Relaxed structures from a DFT study of W on Sr's site in SrTiO3 (Pm-3m)

They can include metastable forms and reference structures, such as a clean host or a free molecule. Learned potentials proposed many of the starting structures, and made any amorphous part.

A periodic cell (O36Sr11Ti12W, charge +4), relaxed in r2SCAN:
60
Lattice="3.9067 7.8133 3.9067 3.9067 3.9067 -7.8133 -3.9067 7.8133 -3.9067" pbc="T T T"
Ti 1.898 9.831 -9.652
O 1.999 11.748 -9.639
O 2.068 15.698 -9.635
O 0.01 9.708 -9.425
Sr 3.833 7.713 -7.85
Sr 0.012 7.803 -7.807
O 2.164 9.718 -7.811
Sr 0.002 11.763 -7.831
O 1.839 13.687 -7.793
Sr 3.879 15.604 -7.778
O 3.938 5.95 -5.957
O -0.048 9.751 -6.018
O 3.977 13.617 -6.039
Ti 2.041 5.813 -5.932
O 1.958 11.704 -5.892
Ti 1.889 13.631 -5.949
Ti 5.788 13.701 -5.9
O 1.969 15.666 -5.948
O 1.94 7.849 -5.81
Ti 1.939 9.739 -5.816
Ti -1.891 9.79 -5.825
O 1.922 3.94 -5.743
O -0.011 13.611 -5.717
O -0.016 5.908 -5.622
O 3.923 9.769 -5.61
O 2.108 5.854 -3.886
Sr 0 7.844 -3.899
Sr 3.866 7.76 -3.916
O -1.691 9.833 -3.855
O 1.783 9.834 -3.886
O 6.496 10.252 -3.93
Sr 0.021 11.727 -3.931
Sr 3.995 11.692 -3.943
O 2.195 13.638 -3.919
O 5.635 13.728 -3.874
O -0.008 13.892 -2.287
O -0.067 5.905 -2.237
O 3.966 9.79 -2.196
Ti 1.846 5.862 -2.072
Ti 2.136 13.607 -2.11
O 1.756 3.826 -1.957
O 1.957 7.804 -1.954
Ti -1.955 9.719 -1.995
Ti 1.938 9.763 -1.955
O 1.794 15.582 -1.952
Ti 5.904 9.806 -1.856
O 0.056 9.769 -1.75
O 1.895 11.792 -1.806
O 0.008 1.433 -1.297
W -0.011 15.186 -0.944
Sr 3.916 7.836 -0.284
O 1.677 5.781 -0.031
Sr -0.032 7.832 -0.043
O 2.25 9.727 0.038
O 5.612 9.732 0.04
Sr 3.927 11.723 -0.049
O 1.287 14.147 -0.034
Ti 1.78 5.76 1.765
O 2.117 7.757 1.944
O 2.046 11.703 1.869

A periodic cell (O36Sr11Ti12W, charge +2, atomic moments summing to 1.9 μB), relaxed in r2SCAN:
60
Lattice="3.9067 7.8133 3.9067 3.9067 3.9067 -7.8133 -3.9067 7.8133 -3.9067" pbc="T T T"
O 1.449 11.731 -10.041
Ti 1.895 9.785 -9.796
O 2.081 5.812 -7.795
Sr 3.906 7.964 -7.806
O 1.939 9.853 -7.84
Sr 0.004 11.729 -7.809
Sr 3.933 11.724 -7.759
O 1.938 13.608 -7.822
W 3.921 4.785 -7.443
O 2.468 3.921 -6.158
O 3.917 6.094 -5.937
O -1.691 7.768 -5.936
O 1.738 7.805 -5.867
Ti -1.908 9.807 -5.884
O 5.632 11.678 -5.866
Ti 5.832 13.686 -5.875
O 3.957 13.826 -5.854
Ti 1.854 5.924 -5.785
O 3.881 9.589 -5.848
Ti 1.993 9.804 -5.847
Ti 5.91 9.841 -5.803
O -0.041 9.954 -5.825
O 2.113 11.714 -5.844
O -0.003 13.488 -5.849
Ti 1.902 13.671 -5.798
O 1.783 15.614 -5.843
O 3.914 17.256 -5.811
Sr -0.029 3.941 -3.902
O 1.97 5.764 -3.926
Sr 3.914 7.826 -3.892
Sr -0.04 7.857 -3.89
O 5.84 9.629 -3.924
O -2.029 9.671 -3.883
O 1.941 9.755 -3.903
Sr 3.927 11.731 -3.918
Sr 0.024 11.765 -3.893
O 1.973 13.627 -3.913
Sr 3.906 15.613 -3.913
O -0.03 6.116 -1.951
O 2.164 7.797 -1.976
Ti 2.037 9.813 -1.976
Ti 5.919 9.751 -2.006
O 3.962 9.998 -2.005
O -1.748 11.686 -1.975
O 3.947 13.415 -1.983
O 0.011 13.806 -1.987
O -1.713 3.876 -1.936
O 1.696 3.87 -1.914
Ti 1.923 5.914 -1.902
O 0.006 9.526 -1.908
Ti -1.833 9.85 -1.866
O 1.769 11.667 -1.94
Ti 1.91 13.744 -1.905
O 1.94 5.859 -0.003
Sr 3.93 7.823 0.037
O 2.118 9.726 0.045
O 5.782 9.845 -0.004
Sr 0.032 11.754 0.005
O 2.011 13.583 -0.018
O 3.929 9.276 2.314

A periodic cell (O36Sr11Ti12W, charge +3, atomic moments summing to 0.9 μB), relaxed in r2SCAN:
60
Lattice="3.9067 7.8133 3.9067 3.9067 3.9067 -7.8133 -3.9067 7.8133 -3.9067" pbc="T T T"
O 1.417 11.759 -10.101
Ti 1.9 9.77 -9.805
O 2.182 5.844 -7.777
Sr 3.904 8 -7.796
O 1.927 9.873 -7.844
Sr 0.007 11.724 -7.818
Sr 3.946 11.722 -7.752
O 1.942 13.591 -7.817
W 3.924 4.802 -7.484
O 2.509 3.955 -6.242
O 3.914 6.052 -5.948
O -1.678 7.767 -5.917
O 1.739 7.808 -5.865
O 3.875 9.599 -5.854
Ti -1.883 9.812 -5.911
O -0.006 13.49 -5.853
Ti 5.811 13.683 -5.889
Ti 1.828 5.947 -5.764
Ti 2.004 9.819 -5.844
O -0.052 9.96 -5.79
O 2.112 11.719 -5.837
O 5.623 11.681 -5.838
Ti 1.891 13.665 -5.787
O 3.968 13.831 -5.829
O 1.788 15.618 -5.846
O 3.913 17.264 -5.813
O 1.883 2.033 -3.906
Sr -0.034 3.946 -3.903
O 1.967 5.742 -3.929
Sr 3.908 7.825 -3.902
Sr -0.041 7.861 -3.885
O 5.827 9.612 -3.922
O -2.124 9.69 -3.864
O 1.951 9.755 -3.901
Sr 3.92 11.721 -3.918
Sr 0.027 11.777 -3.88
O 1.966 13.634 -3.912
Sr 3.901 15.629 -3.906
O 2.159 7.792 -1.98
Ti 5.931 9.728 -2.03
Ti 2.05 9.818 -1.985
O 3.968 9.995 -1.993
O -1.765 11.685 -1.972
O 3.948 13.409 -2.006
O 0.009 13.792 -1.986
O -1.712 3.872 -1.924
O 1.668 3.854 -1.903
Ti 1.919 5.915 -1.895
O -0.04 6.123 -1.946
O 0.003 9.529 -1.917
O 1.78 11.662 -1.94
Ti 1.906 13.751 -1.9
Ti -1.812 9.86 -1.843
O 1.939 5.865 -0.001
Sr 3.929 7.804 0.03
Sr 0.045 11.771 -0.006
O 2.021 13.57 -0.019
O 2.122 9.722 0.061
Ti 2.011 5.945 2.011
O 3.931 9.143 2.347

A periodic cell (O36Sr11Ti12W, charge +4), relaxed in r2SCAN:
60
Lattice="3.9067 7.8133 3.9067 3.9067 3.9067 -7.8133 -3.9067 7.8133 -3.9067" pbc="T T T"
O 1.408 11.757 -10.016
Ti 1.859 13.804 -9.815
Ti 1.986 9.623 -9.688
O 2.097 9.788 -7.863
O 1.845 13.583 -7.874
Sr -0.018 11.737 -7.829
W 3.908 19.028 -7.342
O 2.469 3.931 -6.103
O 3.892 13.831 -6.064
O -1.746 7.844 -5.991
O -0.002 9.955 -6.025
O 5.622 11.73 -6.001
O 1.809 15.632 -5.98
Ti 1.934 5.972 -5.94
O 3.892 6.193 -5.938
O 1.773 7.854 -5.876
O 2.092 11.725 -5.888
Ti 1.863 13.613 -5.946
Ti 5.654 13.604 -5.879
Ti -1.768 9.754 -5.819
Ti 2.061 9.787 -5.802
O -0.039 13.513 -5.806
O 3.925 9.64 -5.698
O 3.914 17.412 -5.738
O 2.023 5.784 -3.965
O 6.397 9.994 -3.972
O 2.098 13.679 -3.986
O 5.645 13.794 -3.964
Sr 3.837 7.797 -3.909
Sr -0.009 7.859 -3.947
O 1.833 9.794 -3.925
O -1.746 9.899 -3.927
Sr 0.036 11.726 -3.916
Sr 3.9 11.739 -3.931
Sr 3.886 15.625 -3.923
O -0.008 13.759 -2.333
O -0.102 6.088 -2.194
O 3.991 9.942 -2.195
Ti 1.887 5.828 -2.053
Ti 1.928 13.709 -2.106
O -1.712 3.882 -2.037
O 1.631 3.855 -2.011
O 2.067 7.802 -1.998
Ti 5.791 9.661 -1.872
Ti 1.892 9.767 -1.934
O 1.845 11.747 -1.92
O -1.824 11.771 -1.896
O 3.903 13.529 -1.859
O 0.008 9.627 -1.836
O 1.752 5.829 -0.067
Sr -0.024 7.799 -0.066
Sr 3.864 7.774 -0.096
Sr -0.025 11.691 -0.073
Sr 3.883 11.735 -0.09
O 1.414 13.89 -0.072
Sr 0.014 3.91 -0.001
O 2.224 9.755 0.011
O 5.636 9.79 -0.026
Ti 2.015 5.908 1.798
O 3.9 8.547 3.158

A periodic cell (O36Sr11Ti12W, charge +4), relaxed in r2SCAN:
60
Lattice="3.9067 7.8133 3.9067 3.9067 3.9067 -7.8133 -3.9067 7.8133 -3.9067" pbc="T T T"
Ti 1.947 9.704 -9.653
O 1.642 11.774 -9.692
Sr 0.011 7.796 -7.803
Sr 3.926 7.866 -7.782
O 2.044 9.707 -7.84
Sr 0.017 11.68 -7.756
O 1.843 13.791 -7.808
O 2.712 3.887 -6.553
O 3.988 5.908 -6.187
O 2.073 11.716 -5.977
O 3.913 13.79 -6.018
Ti 1.931 5.941 -5.876
Ti -1.836 9.734 -5.901
O -0.008 9.845 -5.882
O 5.647 11.683 -5.853
Ti 1.904 13.62 -5.875
O 1.918 7.781 -5.756
O 3.896 9.637 -5.801
Ti 2.058 9.805 -5.765
O -0.004 13.495 -5.782
Ti 5.732 13.614 -5.795
O 0.023 5.7 -5.708
O 1.796 15.604 -5.734
O 3.901 17.295 -5.701
O 2.117 5.62 -4.018
O 1.846 2.094 -3.912
Sr 0.055 3.915 -3.88
O -2.627 6.583 -3.911
Sr 3.909 7.811 -3.888
Sr 0.118 7.857 -3.885
O 5.902 9.514 -3.949
O 1.923 9.888 -3.887
Sr 0.021 11.712 -3.898
Sr 3.959 11.708 -3.904
O 2.078 13.501 -3.921
O 5.619 13.835 -3.934
O -1.846 9.412 -3.831
W -3.484 8.196 -3.492
O -0.069 6.012 -2.191
O -0.017 13.687 -2.197
O 2.127 15.583 -2.224
O -1.77 3.912 -2.12
O 2.094 7.787 -2.068
O -1.852 11.693 -2.125
Ti 1.934 13.727 -2.083
Ti 5.936 9.611 -1.987
O 3.993 9.995 -2.047
Ti 1.934 5.88 -1.931
O 1.728 3.777 -1.819
O 0.061 9.668 -1.797
Ti 2.083 9.842 -1.848
Ti -1.783 9.888 -1.843
O 1.882 11.76 -1.709
O 0.026 1.241 -1.186
O 1.812 5.907 -0.082
Sr 0.044 7.784 0.005
Sr 3.895 7.772 0.009
Sr 0.047 11.761 0.023
O 2.229 9.654 0.052
Ti 2.021 5.892 2.005

A periodic cell (O36Sr11Ti12W, charge +2, atomic moments summing to 1.9 μB), relaxed in r2SCAN:
60
Lattice="3.9067 7.8133 3.9067 3.9067 3.9067 -7.8133 -3.9067 7.8133 -3.9067" pbc="T T T"
O 1.876 11.718 -9.715
Sr 0.006 11.693 -7.875
O 2.036 9.726 -7.819
O 2.011 13.707 -7.82
O 2.484 3.9 -6.23
Ti 1.958 5.885 -5.865
O -1.592 7.819 -5.926
O 1.818 7.764 -5.886
O 3.957 9.547 -5.881
Ti 1.931 9.768 -5.935
O 0.041 9.933 -5.929
O 2.152 11.718 -5.901
O 0.032 13.495 -5.927
Ti 1.907 13.65 -5.923
O 3.942 13.866 -5.862
O 1.803 15.669 -5.901
O 3.994 6.119 -5.848
Ti -1.935 9.684 -5.809
O 5.658 11.709 -5.79
O 3.985 17.331 -5.806
W 6.969 11.709 -4.287
O 1.992 5.698 -3.971
Sr 0.023 11.677 -3.976
O 1.9 2.045 -3.926
O -1.806 5.828 -3.895
Sr 0.006 7.806 -3.893
Sr 3.892 7.8 -3.911
O -1.782 9.777 -3.899
O 1.972 9.782 -3.939
O 5.977 9.858 -3.944
Sr 3.77 11.735 -3.923
O 5.961 13.557 -3.944
O 1.883 13.687 -3.899
Sr 3.919 15.619 -3.926
O -1.679 3.859 -1.955
Ti 1.929 5.797 -1.98
Ti -1.995 5.907 -2.017
O 2.17 7.809 -2.023
Ti -1.989 9.726 -1.994
Ti 1.927 9.736 -2.011
O 3.982 10.024 -2.026
O -1.658 11.75 -1.969
O 1.758 11.776 -1.964
O 3.979 13.436 -2.01
O 1.766 3.862 -1.909
O 0.081 6.019 -1.941
O 0.077 9.601 -1.909
Ti 5.843 9.732 -1.937
Ti 1.955 13.712 -1.945
O 0.028 14.183 -1.682
Sr -0.007 3.858 -0.035
O 2.088 5.894 -0.002
Sr -0.011 7.805 -0.049
Sr 3.922 7.797 -0.032
O 2.097 9.729 0.002
Sr 3.886 11.741 -0.035
Sr -0.005 11.751 -0.036
Ti 1.9 5.747 1.865
Ti 1.893 9.857 1.856
O 3.93 9.254 2.226

A periodic cell (O36Sr11Ti12W, charge +3, atomic moments summing to 0.9 μB), relaxed in r2SCAN:
60
Lattice="3.9067 7.8133 3.9067 3.9067 3.9067 -7.8133 -3.9067 7.8133 -3.9067" pbc="T T T"
O 1.509 11.75 -10.011
Ti 1.875 13.761 -9.814
Ti 1.984 9.66 -9.718
O 2.084 9.797 -7.868
Sr -0.016 11.737 -7.866
O 1.836 13.585 -7.866
W 3.903 19.08 -7.393
O 2.373 3.936 -6.104
O 3.893 13.842 -6.073
O -1.734 7.847 -6.004
O -0.001 9.968 -6.041
O 5.604 11.728 -6.001
O 1.809 15.639 -5.981
Ti 1.938 5.935 -5.937
O 3.89 6.16 -5.947
O 1.775 7.85 -5.876
O 2.104 11.725 -5.881
Ti 1.869 13.614 -5.932
Ti 5.658 13.608 -5.874
Ti -1.767 9.764 -5.822
Ti 2.048 9.773 -5.808
O -0.036 13.504 -5.801
O 3.906 17.446 -5.771
O 3.914 9.625 -5.704
O 2.028 5.785 -3.957
O 6.301 9.98 -3.973
O 2.094 13.679 -3.983
O 5.622 13.803 -3.962
Sr -0.009 7.837 -3.938
Sr 3.838 7.78 -3.916
O 1.818 9.785 -3.922
O -1.717 9.895 -3.931
Sr 0.04 11.734 -3.903
Sr 3.901 11.733 -3.923
Sr 3.886 15.638 -3.936
O -0.006 13.76 -2.303
O -0.076 6.07 -2.17
O 3.956 9.923 -2.188
Ti 1.941 13.718 -2.066
O 1.619 3.842 -2.003
O -1.725 3.891 -2.04
Ti 1.894 5.831 -2.031
O 2.072 7.793 -1.99
Ti 5.781 9.69 -1.908
Ti 1.899 9.769 -1.929
O 1.843 11.732 -1.924
O -1.829 11.755 -1.904
O 0.011 9.618 -1.818
O 3.897 13.516 -1.841
O 1.766 5.819 -0.062
Sr -0.021 7.792 -0.054
Sr 3.876 7.772 -0.09
Sr -0.026 11.721 -0.072
Sr 3.884 11.733 -0.075
O 1.503 13.883 -0.077
Sr 0.01 3.92 0.004
O 2.24 9.747 0.02
O 5.636 9.797 -0.038
Ti 2.015 5.899 1.843
O 3.896 8.616 3.098

A periodic cell (O78Sr25Ti26W, charge +4), relaxed in r2SCAN:
130
Lattice="11.72 3.9067 0 0 11.72 -3.9067 3.9067 0 11.72" pbc="T T T"
W 11.739 15.105 -3.356
O 3.835 9.987 -2.136
O 1.428 11.738 -2.14
O 7.911 13.859 -2.144
O 2.131 7.813 -1.971
Ti 5.89 9.739 -1.95
O 11.727 9.931 -1.978
O 9.62 11.71 -1.976
O 5.648 7.81 -1.91
O 7.821 9.555 -1.853
Ti 9.796 9.636 -1.929
O 6.059 11.703 -1.939
Ti 2.026 9.627 -1.822
Ti 9.714 13.531 -1.817
O 11.736 13.506 -1.767
O 5.737 1.962 0.025
O 2.2 2.058 0.02
Sr 7.814 3.928 0.029
O 1.902 5.83 0.021
O 5.966 5.834 0.012
O 9.574 5.968 0.003
O 9.849 9.74 0.014
O 2.123 9.83 0.002
O 5.725 9.768 0.015
O 9.61 13.713 0.006
Sr 3.966 3.922 0.085
Sr 3.944 7.759 0.078
Sr 7.77 7.818 0.056
Sr 11.728 7.845 0.066
Sr 3.957 11.729 0.078
Sr 7.791 11.675 0.06
Sr 11.724 11.651 0.067
O 10.321 3.926 1.764
O 11.731 13.719 1.806
O 3.936 5.949 1.915
O 11.742 6.191 1.929
O 1.889 7.808 1.917
O 7.815 9.852 1.854
O 9.852 11.714 1.945
Ti 5.819 1.921 2.009
Ti 1.919 2.058 1.975
O 2.141 3.915 2.042
O 5.744 3.876 2.014
Ti 5.899 5.826 1.998
Ti 1.983 5.885 1.989
Ti 9.8 5.958 1.958
O 5.99 7.787 1.96
O 9.609 7.815 2.02
Ti 5.872 9.747 1.954
Ti 1.955 9.763 2.004
Ti 9.76 9.784 1.977
O 2.027 11.696 2.024
O 5.803 11.706 2.006
Ti 9.795 13.674 2.048
O 3.919 1.728 2.099
O 7.863 5.636 2.068
O 11.727 9.648 2.051
O 3.913 9.673 2.124
O 7.826 13.609 2.157
O 1.886 1.847 3.909
O 6.035 1.916 3.935
O 9.863 5.77 3.904
O 2.021 5.926 3.937
O 5.819 5.887 3.941
Sr 3.946 7.764 3.92
Sr 7.824 7.788 3.942
O 6.052 9.715 3.923
O 9.654 9.785 3.938
Sr 3.932 11.726 3.873
Sr 7.865 11.699 3.902
Sr 11.727 11.669 3.937
O 9.975 13.641 3.942
O 13.473 13.608 3.917
Sr 3.929 3.916 3.96
Sr 7.782 3.904 3.986
Sr 11.728 3.922 4.008
Sr 11.729 7.829 3.963
O 3.911 9.823 5.516
O 3.931 2.001 5.742
O 7.824 5.916 5.814
O 9.836 7.8 5.834
O 13.625 7.805 5.834
Ti 5.86 9.78 5.777
O 11.719 9.834 5.819
O 6.095 11.733 5.78
Ti 13.76 13.68 5.789
Ti 5.874 1.947 5.93
O 5.935 3.901 5.878
O 9.727 3.89 5.906
O 3.915 5.808 5.937
Ti 5.871 5.868 5.897
Ti 9.778 5.859 5.87
Ti 13.712 5.86 5.895
Ti 9.739 9.768 5.884
Ti 13.673 9.775 5.884
O 9.68 11.726 5.9
Ti 9.914 13.673 5.937
O 11.752 5.799 5.994
O 5.803 7.84 5.975
O 13.759 11.75 5.98
O 7.79 9.671 6.091
O 11.775 13.56 6.137
Sr 3.914 3.918 7.758
Sr 7.847 3.932 7.786
Sr 11.707 3.915 7.793
O 9.681 5.871 7.831
Sr 3.918 7.719 7.831
Sr 7.848 7.756 7.81
Sr 11.704 7.823 7.76
O 9.874 9.731 7.841
O 13.61 9.713 7.846
O 5.327 9.955 7.807
Sr 11.714 11.636 7.84
Sr 7.858 11.741 7.821
O 14.235 13.865 7.81
O 5.63 1.963 7.895
O 5.933 5.818 7.853
O 13.917 5.875 7.881
O 7.858 2.13 9.619
O 11.711 6.064 9.642
O 13.458 3.916 9.68
Ti 6.091 1.908 9.825
O 5.572 3.841 9.794
O 9.953 3.911 9.774
Ti 5.819 5.732 9.795
Ti 9.687 5.84 9.788
Ti 13.48 5.812 9.814
O 13.983 7.751 9.792
O 7.797 5.649 9.862
O 3.924 0.698 11.033

A periodic cell (O78Sr25Ti26W, charge +2, atomic moments summing to 1.9 μB), relaxed in r2SCAN:
130
Lattice="11.72 3.9067 0 0 11.72 -3.9067 3.9067 0 11.72" pbc="T T T"
O 1.42 11.726 -2.258
O 7.824 9.557 -1.964
Ti 1.901 9.773 -1.981
Ti 9.735 9.788 -1.958
O 3.879 10.022 -1.962
O 11.726 9.952 -1.952
O 6.089 11.721 -1.978
Ti 9.844 13.668 -2.006
O 7.838 13.943 -1.964
O 2.155 7.807 -1.907
O 5.672 7.81 -1.927
Ti 5.831 9.792 -1.941
O 9.56 11.711 -1.924
O 11.712 13.329 -1.942
O 1.936 9.891 -0.053
O 1.838 1.894 0.027
O 5.848 1.965 -0.001
Sr 3.926 3.926 -0.013
Sr 7.834 3.905 -0.037
O 1.96 5.799 -0.001
O 5.882 5.819 -0.005
O 9.873 5.795 0.019
Sr 3.893 7.841 0.012
Sr 7.768 7.859 -0.006
Sr 11.714 7.964 -0.021
O 9.768 9.711 -0.002
O 5.861 9.774 -0.01
Sr 7.814 11.727 0.013
Sr 11.71 11.73 0.01
O 9.751 13.79 -0.045
Sr 3.953 11.699 0.072
W 11.717 4.781 0.369
O 10.294 3.914 1.647
Ti 5.948 1.971 1.937
O 7.839 5.578 1.947
O 3.917 6.023 1.943
O 11.716 6.098 1.858
O 1.812 7.797 1.878
O 6.046 7.776 1.937
O 3.902 9.603 1.929
O 7.814 9.899 1.944
O 9.889 11.712 1.879
Ti 9.756 13.699 1.948
O 11.708 13.778 1.944
O 3.881 1.678 1.957
Ti 2.074 2.015 2.032
O 2.171 3.87 1.983
O 5.629 3.878 1.959
Ti 1.938 5.903 1.953
Ti 5.808 5.852 1.963
Ti 9.653 5.919 2.038
O 9.559 7.775 1.999
O 11.724 9.592 1.956
Ti 1.952 9.798 1.978
Ti 5.857 9.762 1.992
Ti 9.745 9.806 1.961
O 2.082 11.698 2.015
O 5.729 11.699 1.982
O 7.793 13.538 1.985
O 1.895 1.823 3.887
O 5.889 1.925 3.906
Sr 3.938 3.944 3.948
Sr 11.717 3.896 3.936
O 9.817 5.717 3.885
O 1.962 5.847 3.884
O 5.878 5.816 3.895
Sr 3.903 7.834 3.925
Sr 11.722 7.853 3.93
O 5.849 9.721 3.895
O 9.773 9.798 3.887
Sr 7.816 11.713 3.902
Sr 11.726 11.732 3.904
O 9.741 13.616 3.903
O 13.664 13.607 3.886
Sr 7.77 3.897 3.984
Sr 7.757 7.845 3.962
Sr 3.909 11.696 3.96
Ti 5.836 1.952 5.845
O 3.895 2.054 5.772
O 7.829 5.947 5.85
O 5.744 7.773 5.822
O 9.9 7.778 5.781
O 13.561 7.771 5.824
O 7.827 9.588 5.841
O 3.897 9.847 5.833
Ti 13.659 9.806 5.849
O 11.718 9.853 5.846
O 6.087 11.671 5.819
O 13.787 11.683 5.834
O 11.686 13.495 5.837
O 5.967 3.874 5.891
O 9.644 3.89 5.924
O 3.912 5.723 5.853
O 11.74 5.715 5.926
Ti 5.854 5.897 5.862
Ti 9.766 5.868 5.91
Ti 13.678 5.871 5.887
Ti 5.837 9.826 5.919
Ti 9.732 9.773 5.863
O 9.606 11.703 5.884
Ti 9.813 13.668 5.851
Ti 13.706 13.731 5.892
Sr 7.807 3.912 7.811
Sr 11.698 3.881 7.804
Sr 3.908 3.968 7.759
O 5.875 5.86 7.823
O 9.774 5.897 7.82
Sr 3.906 7.827 7.763
Sr 7.803 7.817 7.811
Sr 11.699 7.842 7.791
O 5.922 9.633 7.799
O 9.762 9.717 7.806
O 13.674 9.741 7.813
Sr 7.802 11.721 7.793
Sr 11.723 11.7 7.783
O 13.591 13.552 7.791
O 5.7 1.923 7.859
O 13.836 5.856 7.851
Ti 5.892 1.969 9.743
O 9.912 3.9 9.73
O 13.431 3.861 9.701
O 7.759 2.102 9.791
O 5.623 3.859 9.764
O 7.816 5.665 9.769
Ti 5.835 5.895 9.765
Ti 9.719 5.866 9.79
Ti 13.633 5.882 9.751
O 11.761 6.026 9.785
O 13.919 7.764 9.771
O 3.903 1.459 10.143

A periodic cell (O36Sr11Ti12W, charge +4), relaxed in r2SCAN:
60
Lattice="3.9067 7.8133 3.9067 3.9067 3.9067 -7.8133 -3.9067 7.8133 -3.9067" pbc="T T T"
W 0.012 11.502 -11.104
O 1.645 11.7 -9.974
Ti 2.008 9.659 -9.695
O 0.002 9.755 -9.608
O 2.158 9.752 -7.862
O 1.743 13.578 -7.879
Sr 0.004 7.829 -7.825
Sr -0.008 11.731 -7.749
O 3.903 5.627 -6.242
O 2.255 3.889 -6.075
O 0.038 9.85 -6.054
O 3.878 13.788 -6.146
O -1.762 7.826 -6.031
O 1.881 15.645 -6.011
Ti 1.897 5.918 -5.87
O 1.996 7.791 -5.883
O 2.056 11.717 -5.888
Ti 1.883 13.631 -5.899
Ti 5.641 13.624 -5.864
O 5.821 7.82 -5.762
Ti -1.741 9.744 -5.792
Ti 2.088 9.787 -5.782
O -0.028 13.563 -5.761
O -0.008 5.758 -5.712
O 3.948 9.721 -5.626
O 2.108 5.788 -3.987
O 6.438 10.119 -3.968
O 2.111 13.686 -3.985
O 5.583 13.766 -4.004
Sr 0.025 7.848 -3.907
Sr 3.842 7.78 -3.872
O 1.809 9.771 -3.922
O -1.674 9.87 -3.932
Sr 0.063 11.724 -3.911
Sr 3.897 11.755 -3.89
O -0.018 13.671 -2.339
O -0.06 5.992 -2.229
O 3.955 9.868 -2.212
O -1.796 3.888 -2.089
O 1.701 3.819 -2.011
O 2.021 7.785 -1.976
Ti 1.89 13.758 -2.025
Ti 1.91 5.846 -1.949
Ti 5.803 9.684 -1.872
Ti 1.973 9.797 -1.893
Ti -1.915 9.853 -1.939
O 1.889 11.742 -1.893
O -0.01 9.68 -1.785
O 1.731 5.787 -0.056
Sr -0.017 7.793 -0.052
O 1.382 14.018 -0.065
Sr 0.042 3.836 0.041
Sr 3.883 7.774 -0.038
O 2.272 9.757 -0.008
O 5.626 9.768 -0.034
Sr 3.929 11.737 -0.041
Sr -0.011 11.799 -0.042
O 1.754 7.824 1.751
Ti 2.027 5.955 1.91
O 3.919 8.527 3.066

A periodic cell (O36Sr11Ti12W, charge +4), relaxed in HSE06:
60
Lattice="3.9067 7.8133 3.9067 3.9067 3.9067 -7.8133 -3.9067 7.8133 -3.9067" pbc="T T T"
O 1.397 11.754 -10.01
Ti 1.832 13.824 -9.818
Ti 1.987 9.602 -9.671
O 2.099 9.781 -7.87
O 1.85 13.595 -7.876
Sr -0.019 11.738 -7.833
W 3.909 19.011 -7.327
O 2.487 3.925 -6.095
O 3.892 13.82 -6.057
Ti 1.929 5.987 -5.953
O -1.738 7.847 -5.993
O -0.006 9.947 -6.015
O 5.619 11.733 -6.009
Ti 1.847 13.605 -5.959
O 1.811 15.633 -5.968
O 3.894 6.212 -5.938
O 1.783 7.846 -5.868
O 2.08 11.73 -5.89
Ti 5.624 13.597 -5.876
Ti -1.739 9.756 -5.808
Ti 2.079 9.791 -5.788
O -0.033 13.527 -5.82
O 3.913 9.65 -5.713
O 3.918 17.408 -5.737
O 2.019 5.8 -3.964
O 6.41 9.985 -3.969
O 2.087 13.672 -3.981
O 5.632 13.794 -3.963
Sr -0.016 7.849 -3.934
Sr 3.842 7.808 -3.904
O 1.846 9.791 -3.935
O -1.74 9.907 -3.927
Sr 0.033 11.728 -3.916
Sr 3.905 11.728 -3.911
Sr 3.881 15.622 -3.915
O -0.014 13.759 -2.348
O -0.106 6.073 -2.188
O 4.009 9.934 -2.185
Ti 1.884 5.833 -2.075
Ti 1.93 13.72 -2.118
O -1.726 3.88 -2.03
O 1.655 3.858 -2.011
O 2.062 7.801 -2.006
Ti 5.784 9.646 -1.856
Ti 1.875 9.774 -1.926
O -1.831 11.771 -1.909
O 1.853 11.751 -1.936
O 3.905 13.534 -1.858
O 0.026 9.64 -1.844
O 1.76 5.834 -0.066
Sr -0.022 7.799 -0.078
Sr 3.855 7.78 -0.105
Sr -0.026 11.697 -0.081
Sr 3.878 11.726 -0.085
O 1.402 13.885 -0.07
Sr 0.026 3.917 -0.014
O 2.201 9.753 0.009
O 5.65 9.787 -0.029
Ti 2.036 5.92 1.778
O 3.9 8.516 3.191

A periodic cell (O36Sr11Ti12W, charge +3, net moment 1 μB), relaxed in HSE06:
60
Lattice="3.9067 7.8133 3.9067 3.9067 3.9067 -7.8133 -3.9067 7.8133 -3.9067" pbc="T T T"
O 1.414 11.748 -10.106
Ti 1.892 9.773 -9.806
O 1.917 9.87 -7.852
O 2.188 5.83 -7.768
Sr -0.013 7.823 -7.81
Sr 3.903 8.005 -7.803
Sr 0.006 11.736 -7.832
Sr 3.946 11.735 -7.753
O 1.951 13.592 -7.822
W 3.924 4.831 -7.468
O 2.516 3.951 -6.246
O 3.917 6.048 -5.951
O -1.697 7.744 -5.908
O 1.748 7.8 -5.866
O 3.86 9.612 -5.866
Ti -1.886 9.838 -5.912
Ti 2.016 9.823 -5.851
O 0.002 13.506 -5.856
Ti 5.808 13.696 -5.889
O 1.805 15.614 -5.852
Ti 1.823 5.954 -5.759
O -0.072 9.942 -5.787
O 2.091 11.709 -5.836
O 5.64 11.658 -5.839
Ti 1.875 13.661 -5.777
O 3.986 13.806 -5.817
O 3.909 17.261 -5.821
O 1.885 2.017 -3.895
Sr -0.033 3.95 -3.903
O 1.964 5.751 -3.937
Sr 3.911 7.829 -3.902
Sr -0.042 7.877 -3.881
O 5.825 9.615 -3.922
O -2.133 9.678 -3.853
O 1.959 9.752 -3.899
Sr 3.93 11.732 -3.917
Sr 0.025 11.78 -3.88
O 1.96 13.634 -3.925
O 2.143 7.781 -1.974
Ti 5.943 9.711 -2.047
Ti 2.062 9.836 -1.999
O 3.967 9.972 -1.992
O -1.776 11.676 -1.968
O 3.956 13.417 -2.005
O 0.008 13.768 -1.993
O 1.68 3.849 -1.904
O -1.723 3.871 -1.923
Ti 1.916 5.942 -1.892
O -0.046 6.11 -1.947
O -0.001 9.543 -1.921
O 1.799 11.645 -1.946
Ti 1.904 13.767 -1.891
Ti -1.802 9.868 -1.836
O 1.935 5.861 -0.011
Sr 3.931 7.822 0.034
Sr 0.052 11.76 -0.008
O 2.017 13.561 -0.023
O 2.117 9.721 0.079
Ti 2.023 5.952 2.012
O 3.929 9.16 2.37
